Relaxed structures: PtSi

In PtSi, one Pt atom in 16 was replaced by Zr or Re. All runs used one cell of 32 atoms, in which the atoms and the lattice relaxed.

Zr substituting for Pt in PtSi (Pnma), 1 in 16, relaxed in r2SCAN (our DFT code):
32
Lattice="-5.6177 0 -6.039 5.6356 0 -6.0558 -5.6266 -7.1911 0.0084" pbc="T T T"
Pt -0.033 -0.873 -10.867
Pt -2.824 -4.406 -10.371
Si -0.99 -2.748 -9.556
Si -6.659 -6.292 -9.497
Si -4.704 -4.377 -8.584
Si 0.923 -1.016 -8.593
Zr -2.901 -6.292 -8.09
Pt -2.783 -2.892 -7.896
Pt -8.402 -6.292 -7.81
Pt -5.611 -6.292 -7.234
Pt 0.014 -2.752 -7.189
Pt -5.612 -2.641 -7.181
Si -1.781 -0.981 -6.554
Si -7.408 -4.412 -6.545
Si -1.794 -4.571 -6.438
Si 3.832 -0.822 -6.447
Si -3.801 -2.751 -5.598
Si 1.825 -2.642 -5.606
Si -9.426 -6.292 -5.506
Si -3.707 -6.292 -5.538
Pt -5.579 -4.496 -4.887
Pt 0.048 -0.897 -4.895
Pt -0.041 -4.521 -4.82
Pt -2.833 -0.987 -4.323
Pt -2.817 -4.453 -4.087
Pt 2.81 -0.94 -4.096
Si -6.516 -6.292 -3.588
Si -0.999 -2.645 -3.509
Si -4.609 -4.501 -2.512
Si 1.018 -0.893 -2.52
Pt -2.792 -2.501 -1.848
Pt -5.588 -6.292 -1.196

Zr substituting for Pt in PtSi (Pnma), 1 in 16, relaxed in PBEsol (our DFT code):
32
Lattice="-5.5787 0 -6.0027 5.6038 0 -6.0261 -5.5913 -7.1773 0.0117" pbc="T T T"
Pt 0.002 -0.876 -10.824
Pt -2.775 -4.402 -10.3
Si -6.612 -6.28 -9.46
Si -0.973 -2.743 -9.512
Si -4.676 -4.375 -8.524
Si 0.915 -1.008 -8.536
Zr -2.895 -6.28 -8.051
Pt -2.779 -2.885 -7.86
Pt -8.368 -6.28 -7.772
Pt -5.602 -6.28 -7.181
Pt 0 -2.745 -7.139
Pt -5.592 -2.638 -7.127
Si -7.363 -4.404 -6.519
Si -1.772 -0.979 -6.531
Si -1.782 -4.569 -6.413
Si 3.809 -0.814 -6.425
Si -3.771 -2.745 -5.552
Si 1.82 -2.638 -5.564
Si -9.359 -6.28 -5.459
Si -3.685 -6.28 -5.506
Pt -5.523 -4.495 -4.866
Pt 0.068 -0.888 -4.877
Pt -0.011 -4.507 -4.81
Pt -2.788 -0.981 -4.285
Pt -2.774 -4.447 -4.052
Pt 2.818 -0.936 -4.064
Si -6.487 -6.28 -3.567
Si -0.986 -2.64 -3.498
Si -4.575 -4.486 -2.484
Si 1.016 -0.897 -2.496
Pt -2.791 -2.498 -1.846
Pt -5.569 -6.28 -1.173

Zr substituting for Pt in PtSi (Pnma), 1 in 16, relaxed in BEEF-vdW (VASP):
32
Lattice="-5.6906 0 -6.118 5.7133 0 -6.1393 -5.7019 -7.1822 0.0106" pbc="T T T"
Pt -0.028 -0.862 -11.015
Pt -2.85 -4.402 -10.508
Si -0.989 -2.745 -9.672
Si -6.753 -6.284 -9.614
Si -4.764 -4.376 -8.708
Si 0.938 -1.011 -8.719
Zr -2.94 -6.284 -8.193
Pt -2.821 -2.887 -8
Pt -8.521 -6.284 -7.908
Pt -5.691 -6.284 -7.335
Pt 0.012 -2.753 -7.285
Pt -5.69 -2.634 -7.275
Si -7.502 -4.405 -6.619
Si -1.8 -0.981 -6.63
Si -1.829 -4.572 -6.515
Si 3.873 -0.815 -6.525
Si -3.849 -2.744 -5.684
Si 1.853 -2.643 -5.695
Si -9.552 -6.284 -5.584
Si -3.749 -6.284 -5.627
Pt 0.065 -0.892 -4.958
Pt -5.637 -4.494 -4.948
Pt -0.039 -4.524 -4.886
Pt -2.861 -0.985 -4.379
Pt 2.857 -0.945 -4.153
Pt -2.845 -4.442 -4.142
Si -6.611 -6.284 -3.619
Si -1 -2.642 -3.544
Si -4.669 -4.494 -2.556
Si 1.033 -0.892 -2.567
Pt -2.833 -2.5 -1.871
Pt -5.675 -6.284 -1.212

Zr substituting for Pt in PtSi (Pnma), 1 in 16, relaxed in HSE06 (our DFT code):
32
Lattice="-5.5882 0 -6.008 5.6205 0 -6.0382 -5.6044 -7.1655 0.0151" pbc="T T T"
Pt -0.014 -0.86 -10.83
Pt -2.792 -4.386 -10.324
Si -0.968 -2.741 -9.525
Si -6.621 -6.27 -9.448
Si -4.681 -4.359 -8.53
Si 0.924 -1.015 -8.545
Zr -2.9 -6.27 -8.061
Pt -2.768 -2.876 -7.872
Pt -8.374 -6.27 -7.778
Pt -5.608 -6.27 -7.184
Pt 0.016 -2.747 -7.15
Pt -5.588 -2.627 -7.135
Si -7.373 -4.394 -6.514
Si -1.768 -0.98 -6.529
Si -1.782 -4.557 -6.422
Si 3.822 -0.817 -6.437
Si -3.773 -2.742 -5.572
Si 1.831 -2.632 -5.587
Si -9.372 -6.27 -5.471
Si -3.682 -6.27 -5.511
Pt -5.536 -4.488 -4.865
Pt 0.068 -0.886 -4.88
Pt -0.03 -4.514 -4.807
Pt -2.808 -0.988 -4.301
Pt -2.79 -4.435 -4.06
Pt 2.815 -0.939 -4.075
Si -6.502 -6.27 -3.562
Si -0.984 -2.634 -3.502
Si -4.584 -4.486 -2.493
Si 1.02 -0.889 -2.508
Pt -2.784 -2.498 -1.849
Pt -5.565 -6.27 -1.172

Re substituting for Pt in PtSi (Pnma), 1 in 16, relaxed in r2SCAN (our DFT code) (doubtful: the k-mesh, or the interpolation on it, may be too coarse):
32
Lattice="-5.5667 0 -5.9992 5.5878 0 -6.0191 -5.5772 -7.166 0.0099" pbc="T T T"
Pt -0.049 -0.893 -10.851
Pt -2.802 -4.457 -10.215
Si -6.58 -6.27 -9.485
Si -0.957 -2.691 -9.501
Si -4.511 -4.528 -8.493
Si 1.066 -0.846 -8.503
Pt -8.338 -6.27 -7.819
Re -2.782 -6.27 -7.846
Pt -2.731 -2.679 -7.848
Pt -5.588 -6.27 -7.163
Pt -5.525 -2.723 -7.171
Pt 0.052 -2.652 -7.181
Si -7.355 -4.471 -6.472
Si -1.826 -4.521 -6.502
Si -1.778 -0.903 -6.482
Si 3.751 -0.853 -6.512
Si -3.688 -6.27 -5.579
Si -9.377 -6.27 -5.484
Si -3.773 -2.695 -5.525
Si 1.804 -2.679 -5.535
Pt -5.569 -4.504 -4.815
Pt -0.06 -4.481 -4.842
Pt 0.009 -0.87 -4.825
Pt -2.812 -0.918 -4.206
Pt 2.764 -0.899 -4.157
Pt -2.814 -4.476 -4.147
Si -6.612 -6.27 -3.463
Si -0.968 -2.684 -3.492
Si -4.572 -4.469 -2.496
Si 1.005 -0.906 -2.506
Pt -2.742 -2.695 -1.839
Pt -5.54 -6.27 -1.179

Re substituting for Pt in PtSi (Pnma), 1 in 16, relaxed in PBEsol (our DFT code) (doubtful: the k-mesh, or the interpolation on it, may be too coarse):
32
Lattice="-5.5374 0 -5.9673 5.5568 0 -5.9857 -5.5471 -7.1591 0.0092" pbc="T T T"
Pt -0.027 -0.897 -10.803
Pt -2.766 -4.446 -10.147
Si -0.954 -2.69 -9.46
Si -6.541 -6.264 -9.447
Si 1.052 -0.849 -8.451
Si -4.495 -4.52 -8.442
Pt -8.31 -6.264 -7.785
Re -2.778 -6.264 -7.812
Pt -2.743 -2.676 -7.816
Pt -5.575 -6.264 -7.117
Pt -5.521 -2.718 -7.122
Pt 0.026 -2.652 -7.131
Si -1.813 -4.512 -6.478
Si -1.774 -0.902 -6.455
Si 3.734 -0.858 -6.487
Si -7.321 -4.467 -6.446
Si -3.671 -6.264 -5.542
Si -3.753 -2.696 -5.486
Si 1.794 -2.674 -5.496
Si -9.323 -6.264 -5.437
Pt -5.52 -4.505 -4.802
Pt -0.037 -4.472 -4.826
Pt 0.027 -0.864 -4.811
Pt -2.776 -0.923 -4.17
Pt -2.78 -4.475 -4.116
Pt 2.767 -0.894 -4.125
Si -6.572 -6.264 -3.454
Si -0.964 -2.679 -3.483
Si -4.55 -4.466 -2.474
Si 0.997 -0.904 -2.483
Pt -2.752 -2.694 -1.84
Pt -5.524 -6.264 -1.159

Re substituting for Pt in PtSi (Pnma), 1 in 16, relaxed in BEEF-vdW (VASP) (doubtful: the k-mesh, or the interpolation on it, may be too coarse):
32
Lattice="-5.6398 0 -6.0744 5.6631 0 -6.0963 -5.6514 -7.1692 0.0109" pbc="T T T"
Pt -0.045 -0.889 -10.985
Pt -2.834 -4.458 -10.346
Si -6.665 -6.273 -9.589
Si -0.963 -2.696 -9.613
Si -4.575 -4.534 -8.613
Si 1.077 -0.843 -8.624
Pt -8.454 -6.273 -7.915
Re -2.821 -6.273 -7.948
Pt -2.771 -2.687 -7.947
Pt -5.603 -2.727 -7.261
Pt 0.049 -2.65 -7.272
Pt -5.662 -6.273 -7.248
Si -1.849 -4.523 -6.576
Si -1.802 -0.906 -6.554
Si 3.803 -0.853 -6.587
Si -7.454 -4.471 -6.543
Si -3.731 -6.273 -5.66
Si -9.498 -6.273 -5.562
Si -3.822 -2.698 -5.606
Si 1.83 -2.679 -5.617
Pt -5.636 -4.515 -4.873
Pt -0.057 -4.487 -4.9
Pt 0.015 -0.862 -4.884
Pt -2.845 -0.919 -4.26
Pt -2.845 -4.477 -4.203
Pt 2.806 -0.9 -4.214
Si -6.702 -6.273 -3.494
Si -0.974 -2.681 -3.528
Si -4.634 -4.469 -2.536
Si 1.018 -0.908 -2.547
Pt -2.783 -2.69 -1.862
Pt -5.623 -6.273 -1.191

Re substituting for Pt in PtSi (Pnma), 1 in 16, relaxed in HSE06 (our DFT code) (doubtful: the k-mesh, or the interpolation on it, may be too coarse):
32
Lattice="-5.5502 0 -5.976 5.5698 0 -5.9945 -5.56 -7.1406 0.0092" pbc="T T T"
Pt -0.05 -0.891 -10.818
Pt -2.788 -4.434 -10.165
Si -6.557 -6.248 -9.454
Si -0.952 -2.68 -9.467
Si -4.498 -4.512 -8.454
Si 1.062 -0.843 -8.463
Pt -8.315 -6.248 -7.797
Re -2.777 -6.248 -7.818
Pt -2.73 -2.659 -7.827
Pt -5.579 -6.248 -7.132
Pt -5.516 -2.713 -7.134
Pt 0.044 -2.642 -7.143
Si -1.824 -4.501 -6.487
Si -1.778 -0.898 -6.455
Si 3.736 -0.855 -6.496
Si -7.338 -4.457 -6.446
Si -3.674 -6.248 -5.559
Si -9.345 -6.248 -5.451
Si -3.76 -2.687 -5.502
Si 1.8 -2.669 -5.511
Pt -5.543 -4.494 -4.805
Pt -0.06 -4.465 -4.833
Pt 0.017 -0.862 -4.814
Pt -2.798 -0.921 -4.179
Pt -2.802 -4.461 -4.125
Pt 2.758 -0.894 -4.135
Si -0.961 -2.676 -3.482
Si -6.592 -6.248 -3.449
Si -4.561 -4.455 -2.483
Si 0.999 -0.901 -2.492
Pt -2.74 -2.696 -1.842
Pt -5.521 -6.248 -1.163
